Computed properties of Pb2Cd2ZnSe5 (Cm)

The starting structure is that of CdSe (F-43m), with 1/5 of the Cd replaced by Zn and 2/5 of the Cd replaced by Pb in one ordered arrangement.

The geometry is from HSE06 (VASP, 450 eV cutoff) under symmetry constraints. Values from r2SCAN (VASP) and the machine-learned potential MACE-MPA-0 follow a separate relaxation.

Computing times, on virtual CPUs of a shared Intel Xeon server
Method | k-points | One run
HSE06 (VASP) | 3×3×3 | 8.6 min on 16 CPUs
r2SCAN (VASP) | 6×6×6 | 3.7 min on 12 CPUs
OFR2 (VASP) | 6×6×6 | 2.7 min on 8 CPUs
MACE-MPA-0 | n/a | under 1 s on 1 CPU
One run is the wall time to compute the 10-atom cell from scratch, at fixed geometry with those k-points, plus any analysis of its bands, orbitals and charges, which differs between methods. Semilocal runs correct the energies, forces and stresses of HSE06 (VASP) for a coarse k-mesh, and a single run's time leaves them out.

A machine-learned potential finds that this structure, once disturbed, distorts and gains at least 25 meV per atom. Spin-orbit coupling is left out of the properties listed below, though the crystal holds Pb. The HSE06 k-mesh is coarse, which can put its gap about 0.1 eV off.

The crystal is monoclinic (Cm). Its primitive cell in JSON:
{"lattice_angstrom": [[0.0, -4.2829, 0.0], [-6.8881, 2.1415, 0.2827], [-1.5091, 2.1415, -10.4038]], "species": ["Zn", "Se", "Se", "Se", "Se", "Se", "Cd", "Cd", "Pb", "Pb"], "fractional": [[0.4045, 0.2083, 0.6008], [0.79, 0.6605, 0.9196], [0.9872, 0.2633, 0.7111], [0.2092, 0.8655, 0.5528], [0.3989, 0.4104, 0.3873], [0.5867, 0.9887, 0.1847], [0.1992, 0.6276, 0.7708], [0.6056, 0.7904, 0.4207], [0.0133, 0.0344, 0.9922], [0.8054, 0.4008, 0.2101]]}

Method | Band gap (eV) | Formation energy (eV/atom) | Volume per atom (Å³) | Harmonic-mean electron mass (m_e)
HSE06 | 1.94 | −0.617 | 30.88 | n/a
r2SCAN | 1.47 | −0.635 | 30.49 | 0.946
MACE-MPA-0 | n/a | −0.539 | 31.75 | n/a

In HSE06 the gap is indirect. Local-orbital PBEsol in the program SIESTA disagrees on the harmonic-mean electron mass, giving 0.288 m_e.

At 0 K, MACE-MPA-0 finds almost no stiffness against one strain.